Relaxed structures: Al2S3

One point defect at a time was put into Al2S3: Al vacancy (site 2 of 3); S vacancy; Li interstitial. The perfect cell has 70 atoms. Its lattice was held, and the atoms relaxed.

A neutral Al vacancy (site 2 of 3) in Al2S3 (R-3), 70-atom cell, relaxed in r2SCAN:
{"group": "R-3", "cell": {"a": 15.881, "c": 16.99}, "sites": [["Al", "3a", 0, 0, 0], ["Al", "6c", 0, 0, 0.1801], ["Al", "18f", 0.044, 0.8069, 0.6664], ["Al", "18f", 0.0475, 0.8162, 0.4863], ["Al", "18f", 0.0475, 0.8093, 0.8468], ["Al", "18f", 0.0476, 0.8084, 0.166], ["S", "18f", 0.002, 0.3291, 0.4206], ["S", "18f", 0.0359, 0.1418, 0.4193], ["S", "18f", 0.0406, 0.4679, 0.579], ["S", "18f", 0.0468, 0.4818, 0.2458], ["S", "18f", 0.0492, 0.1367, 0.0877], ["S", "18f", 0.0534, 0.4767, 0.9099], ["S", "18f", 0.0544, 0.1508, 0.7556]]}

A neutral Al vacancy (site 2 of 3) in Al2S3 (R-3), 70-atom cell, relaxed in PBEsol:
{"group": "R-3", "cell": {"a": 15.818, "c": 16.939}, "sites": [["Al", "3a", 0, 0, 0], ["Al", "6c", 0, 0, 0.1794], ["Al", "18f", 0.0438, 0.8075, 0.6662], ["Al", "18f", 0.0475, 0.8092, 0.8461], ["Al", "18f", 0.0476, 0.8163, 0.4868], ["Al", "18f", 0.0477, 0.8084, 0.1657], ["S", "18f", 0.0022, 0.3287, 0.4206], ["S", "18f", 0.0353, 0.1394, 0.4192], ["S", "18f", 0.0408, 0.4679, 0.5796], ["S", "18f", 0.0467, 0.4815, 0.2466], ["S", "18f", 0.0495, 0.1371, 0.0872], ["S", "18f", 0.0533, 0.4772, 0.9104], ["S", "18f", 0.0539, 0.1509, 0.7552]]}

A neutral S vacancy in Al2S3 (R-3), 70-atom cell, relaxed in r2SCAN:
69
Lattice="3.0012 8.6636 -5.6634 -6.0023 6.9309 5.6634 9.0035 1.7327 5.6634" pbc="T T T"
Al 3 8.651 -2.594
S 2.106 3.509 -1.49
S 2.012 6.793 -1.484
S 5.102 8.765 -1.508
S 1.913 10.455 -1.49
S 7.915 10.458 -1.508
S -0.988 12.021 -1.493
Al 0.003 10.395 -0.004
Al 5.981 10.439 -0.019
Al 3.062 5.136 0.102
S 4.094 3.408 1.295
S 3.961 6.89 1.411
S 0.901 1.689 1.499
S 7.106 5.135 1.492
S -2.126 6.87 1.476
S 1.021 8.743 1.504
S 7.012 8.787 1.5
S -1.88 10.326 1.527
S 4.103 10.321 1.498
S 10.108 10.342 1.505
S 0.909 12.055 1.502
S 6.912 12.076 1.503
S -2.008 13.972 1.508
S 3.997 13.972 1.469
S 1.15 5.184 1.562
Al -0.052 6.941 2.539
Al 3.018 1.819 2.581
Al 6.005 6.932 2.586
Al -3.004 12.125 2.64
Al 3.015 12.097 2.594
Al 9.016 12.132 2.613
Al 5.921 3.467 2.752
Al 2.997 8.56 2.83
Al -3.01 8.659 2.834
Al 9.017 8.652 2.841
Al 6.008 13.859 2.831
Al 0.05 3.459 2.857
Al -0.021 13.846 2.864
Al -3.002 5.198 3.039
Al 6.002 10.383 3.043
Al 9.003 5.18 3.056
Al 0.034 10.398 3.061
Al 3.007 15.592 3.072
Al 2.753 5.777 3.356
S 7.973 3.337 4.134
S 2.065 3.447 4.133
S 5.019 5.295 4.118
S -0.911 8.483 4.144
S -0.853 5.289 4.154
S -4.097 6.982 4.164
S 7.902 6.969 4.164
S 4.994 8.537 4.165
S 2.114 10.389 4.17
S 8.107 10.455 4.166
S -1.086 12.168 4.171
S 4.906 12.177 4.154
S 2.014 13.718 4.151
S 5.103 15.642 4.167
Al 5.99 6.888 5.63
Al 8.991 1.749 5.667
Al 3.006 12.106 5.661
Al -0.17 6.904 5.758
S 0.919 8.555 7.123
S 7.02 5.325 7.177
S -1.955 6.857 7.203
S 4.099 6.865 7.158
S 4.001 10.494 7.157
S 3.909 13.785 7.167
Al 2.995 8.65 8.268

A neutral Li interstitial in Al2S3 (R-3), 70-atom cell, relaxed in r2SCAN:
{"group": "R3", "cell": {"a": 15.881, "c": 16.99}, "sites": [["Al", "3a", 0, 0, 0.0031], ["Al", "3a", 0, 0, 0.1812], ["Al", "3a", 0, 0, 0.4905], ["Al", "3a", 0, 0, 0.8294], ["Al", "9b", 0.0469, 0.8086, 0.8466], ["Al", "9b", 0.0479, 0.8099, 0.1672], ["Al", "9b", 0.0483, 0.8073, 0.6668], ["Al", "9b", 0.0487, 0.8093, 0.4866], ["Al", "9b", 0.1415, 0.4282, 0.1791], ["Al", "9b", 0.1421, 0.4273, 0.9994], ["Al", "9b", 0.1427, 0.4283, 0.8205], ["Al", "9b", 0.1435, 0.4286, 0.5003], ["Li", "3a", 0, 0, 0.6634], ["S", "9b", 0.0018, 0.3282, 0.4208], ["S", "9b", 0.0074, 0.6682, 0.2453], ["S", "9b", 0.042, 0.1435, 0.4194], ["S", "9b", 0.0427, 0.4696, 0.5782], ["S", "9b", 0.0462, 0.4819, 0.2454], ["S", "9b", 0.0491, 0.1369, 0.089], ["S", "9b", 0.0528, 0.1481, 0.7547], ["S", "9b", 0.0546, 0.4767, 0.912], ["S", "9b", 0.1355, 0.7602, 0.7551], ["S", "9b", 0.1382, 0.0894, 0.9144], ["S", "9b", 0.1408, 0.1003, 0.5779], ["S", "9b", 0.1446, 0.7563, 0.421], ["S", "9b", 0.1498, 0.7696, 0.089], ["S", "9b", 0.1507, 0.0969, 0.2459]]}

A neutral Li interstitial in Al2S3 (R-3), 70-atom cell, relaxed in PBEsol:
{"group": "R3", "cell": {"a": 15.818, "c": 16.939}, "sites": [["Al", "3a", 0, 0, 0.0029], ["Al", "3a", 0, 0, 0.1804], ["Al", "3a", 0, 0, 0.4913], ["Al", "3a", 0, 0, 0.8296], ["Al", "9b", 0.0467, 0.8085, 0.8459], ["Al", "9b", 0.048, 0.8099, 0.1672], ["Al", "9b", 0.0482, 0.8076, 0.6668], ["Al", "9b", 0.0488, 0.8092, 0.4872], ["Al", "9b", 0.1414, 0.4281, 0.1783], ["Al", "9b", 0.1421, 0.4272, 0.9994], ["Al", "9b", 0.1427, 0.4283, 0.8212], ["Al", "9b", 0.1435, 0.4286, 0.5003], ["Li", "3a", 0, 0, 0.6641], ["S", "9b", 0.0022, 0.3287, 0.4203], ["S", "9b", 0.0075, 0.6686, 0.2458], ["S", "9b", 0.042, 0.1432, 0.419], ["S", "9b", 0.0432, 0.4698, 0.5786], ["S", "9b", 0.0459, 0.4816, 0.246], ["S", "9b", 0.0494, 0.1373, 0.0884], ["S", "9b", 0.0525, 0.1481, 0.7542], ["S", "9b", 0.0545, 0.477, 0.9125], ["S", "9b", 0.1354, 0.7599, 0.7546], ["S", "9b", 0.1386, 0.0894, 0.9149], ["S", "9b", 0.1406, 0.1001, 0.5783], ["S", "9b", 0.1451, 0.7566, 0.4204], ["S", "9b", 0.1494, 0.7695, 0.0885], ["S", "9b", 0.1507, 0.0972, 0.2463]]}
